Relaxed structures: CaIrSn

Biaxial strain was applied to CaIrSn in the (001) plane. Positive strain is tensile. Indices refer to the conventional cell of the ordered crystal (P4/nmm). The atoms and the rest of the lattice relaxed, so that the only stress is the imposed one.

CaIrSn (P4/nmm), relaxed in r2SCAN+SOC:
{"group": "P4/nmm", "origin": 2, "cell": {"a": 4.421, "c": 7.095}, "sites": [["Ca", "2c", 0.25, 0.25, 0.6944], ["Ir", "2a", 0.25, 0.75, 0], ["Sn", "2c", 0.25, 0.25, 0.2155]]}

CaIrSn (P4/nmm), relaxed in HSE06:
{"group": "P4/nmm", "origin": 2, "cell": {"a": 4.406, "c": 7.138}, "sites": [["Ca", "2c", 0.25, 0.25, 0.692], ["Ir", "2a", 0.25, 0.75, 0], ["Sn", "2c", 0.25, 0.25, 0.2119]]}

CaIrSn (P4/nmm), -1.5% biaxial strain in the (001) plane, relaxed in r2SCAN:
{"group": "P4/nmm", "origin": 2, "cell": {"a": 4.358, "c": 7.166}, "sites": [["Ca", "2c", 0.25, 0.25, 0.6916], ["Ir", "2a", 0.25, 0.75, 0], ["Sn", "2c", 0.25, 0.25, 0.2155]]}

CaIrSn (P4/nmm), -1.5% biaxial strain in the (001) plane, relaxed in PBEsol:
{"group": "P4/nmm", "origin": 2, "cell": {"a": 4.314, "c": 7.131}, "sites": [["Ca", "2c", 0.25, 0.25, 0.6899], ["Ir", "2a", 0.25, 0.75, 0], ["Sn", "2c", 0.25, 0.25, 0.2186]]}

CaIrSn (P4/nmm), -1.5% biaxial strain in the (001) plane, relaxed in r2SCAN+SOC:
{"group": "P4/nmm", "origin": 2, "cell": {"a": 4.354, "c": 7.177}, "sites": [["Ca", "2c", 0.25, 0.25, 0.6916], ["Ir", "2a", 0.25, 0.75, 0], ["Sn", "2c", 0.25, 0.25, 0.2161]]}

CaIrSn (P4/nmm), -1.5% biaxial strain in the (001) plane, relaxed in HSE06:
{"group": "P4/nmm", "origin": 2, "cell": {"a": 4.34, "c": 7.222}, "sites": [["Ca", "2c", 0.25, 0.25, 0.6894], ["Ir", "2a", 0.25, 0.75, 0], ["Sn", "2c", 0.25, 0.25, 0.2122]]}

CaIrSn (P4/nmm), +1.5% biaxial strain in the (001) plane, relaxed in r2SCAN:
{"group": "P4/nmm", "origin": 2, "cell": {"a": 4.491, "c": 7.018}, "sites": [["Ca", "2c", 0.25, 0.25, 0.6969], ["Ir", "2a", 0.25, 0.75, 0], ["Sn", "2c", 0.25, 0.25, 0.2143]]}

CaIrSn (P4/nmm), +1.5% biaxial strain in the (001) plane, relaxed in PBEsol:
{"group": "P4/nmm", "origin": 2, "cell": {"a": 4.445, "c": 6.977}, "sites": [["Ca", "2c", 0.25, 0.25, 0.6958], ["Ir", "2a", 0.25, 0.75, 0], ["Sn", "2c", 0.25, 0.25, 0.2173]]}

CaIrSn (P4/nmm), +1.5% biaxial strain in the (001) plane, relaxed in r2SCAN+SOC:
{"group": "P4/nmm", "origin": 2, "cell": {"a": 4.487, "c": 7.023}, "sites": [["Ca", "2c", 0.25, 0.25, 0.6969], ["Ir", "2a", 0.25, 0.75, 0], ["Sn", "2c", 0.25, 0.25, 0.2147]]}

CaIrSn (P4/nmm), +1.5% biaxial strain in the (001) plane, relaxed in HSE06:
{"group": "P4/nmm", "origin": 2, "cell": {"a": 4.472, "c": 7.066}, "sites": [["Ca", "2c", 0.25, 0.25, 0.6944], ["Ir", "2a", 0.25, 0.75, 0], ["Sn", "2c", 0.25, 0.25, 0.2115]]}

CaIrSn (P4/nmm), +3% biaxial strain in the (001) plane, relaxed in r2SCAN:
{"group": "P4/nmm", "origin": 2, "cell": {"a": 4.557, "c": 6.947}, "sites": [["Ca", "2c", 0.25, 0.25, 0.6992], ["Ir", "2a", 0.25, 0.75, 0], ["Sn", "2c", 0.25, 0.25, 0.2133]]}

CaIrSn (P4/nmm), +3% biaxial strain in the (001) plane, relaxed in PBEsol:
{"group": "P4/nmm", "origin": 2, "cell": {"a": 4.511, "c": 6.905}, "sites": [["Ca", "2c", 0.25, 0.25, 0.6983], ["Ir", "2a", 0.25, 0.75, 0], ["Sn", "2c", 0.25, 0.25, 0.2161]]}

CaIrSn (P4/nmm), +3% biaxial strain in the (001) plane, relaxed in r2SCAN+SOC:
{"group": "P4/nmm", "origin": 2, "cell": {"a": 4.553, "c": 6.953}, "sites": [["Ca", "2c", 0.25, 0.25, 0.6991], ["Ir", "2a", 0.25, 0.75, 0], ["Sn", "2c", 0.25, 0.25, 0.2137]]}

CaIrSn (P4/nmm), +3% biaxial strain in the (001) plane, relaxed in HSE06:
{"group": "P4/nmm", "origin": 2, "cell": {"a": 4.538, "c": 7.0}, "sites": [["Ca", "2c", 0.25, 0.25, 0.6964], ["Ir", "2a", 0.25, 0.75, 0], ["Sn", "2c", 0.25, 0.25, 0.2109]]}

CaIrSn (P4/nmm), +3% biaxial strain in the (001) plane, other dimensions held, relaxed in r2SCAN:
{"group": "P4/nmm", "origin": 2, "cell": {"a": 4.557, "c": 7.09}, "sites": [["Ca", "2c", 0.25, 0.25, 0.7013], ["Ir", "2a", 0.25, 0.75, 0], ["Sn", "2c", 0.25, 0.25, 0.2099]]}

CaIrSn (P4/nmm), +3% biaxial strain in the (001) plane, other dimensions held, relaxed in PBEsol:
{"group": "P4/nmm", "origin": 2, "cell": {"a": 4.511, "c": 7.049}, "sites": [["Ca", "2c", 0.25, 0.25, 0.7001], ["Ir", "2a", 0.25, 0.75, 0], ["Sn", "2c", 0.25, 0.25, 0.2126]]}

CaIrSn (P4/nmm), +3% biaxial strain in the (001) plane, other dimensions held, relaxed in r2SCAN+SOC:
{"group": "P4/nmm", "origin": 2, "cell": {"a": 4.553, "c": 7.095}, "sites": [["Ca", "2c", 0.25, 0.25, 0.7012], ["Ir", "2a", 0.25, 0.75, 0], ["Sn", "2c", 0.25, 0.25, 0.2104]]}

CaIrSn (P4/nmm), +3% biaxial strain in the (001) plane, other dimensions held, relaxed in HSE06:
{"group": "P4/nmm", "origin": 2, "cell": {"a": 4.538, "c": 7.137}, "sites": [["Ca", "2c", 0.25, 0.25, 0.6983], ["Ir", "2a", 0.25, 0.75, 0], ["Sn", "2c", 0.25, 0.25, 0.2075]]}
